Relaxed structures: MnFe2Ni9

The amount of Co in MnFe2Ni9 was varied, by putting it in place of one Ni atom (site 1 of 4) in cells of 24 and 12 atoms. In each cell the atoms and the lattice relaxed.

Co substituting for Ni (site 1 of 4) in MnFe2Ni9 (P4/mmm), 5.56% Co, spin-polarized, relaxed in PBEsol (VASP):
24
Lattice="-3.5068 3.4876 0 -3.5068 -3.4876 0 3.5068 0 10.4735" pbc="T T T"
Ni -3.507 -1.744 1.777
Ni -5.26 0 1.774
Ni -1.753 0 1.774
Ni -3.507 1.744 1.777
Ni -1.756 -1.744 3.505
Fe -3.507 0.002 3.495
Fe 0 -0.002 3.495
Ni -1.751 1.744 3.505
Ni -1.753 0 5.239
Ni 1.753 0 5.239
Ni -3.507 1.744 5.232
Ni 0 1.744 5.238
Ni -1.744 -1.744 6.97
Fe -3.507 -0.017 6.994
Fe 0 0.017 6.994
Ni -1.763 1.744 6.97
Ni 0 -1.744 8.7
Ni -1.753 0 8.698
Ni 1.753 0 8.698
Co 0 1.744 8.676
Mn 0 0.003 10.468
Ni -1.749 1.744 10.472
Ni 1.749 1.744 10.472
Mn 0 3.484 10.468

Co substituting for Ni (site 1 of 4) in MnFe2Ni9 (P4/mmm), 11.1% Co, spin-polarized, relaxed in PBEsol (VASP):
12
Lattice="3.5172 0 0 0 3.4824 0 0 0 10.4546" pbc="T T T"
Ni 1.759 0 1.769
Ni 0 1.741 1.775
Fe 0 0 3.491
Ni 1.759 1.741 3.499
Ni 1.759 0 5.232
Ni 0 1.741 5.224
Fe 0 0 6.991
Ni 1.759 1.741 6.959
Ni 1.759 0 8.682
Co 0 1.741 8.663
Mn 0 0 10.447
Ni 1.759 1.741 10.451
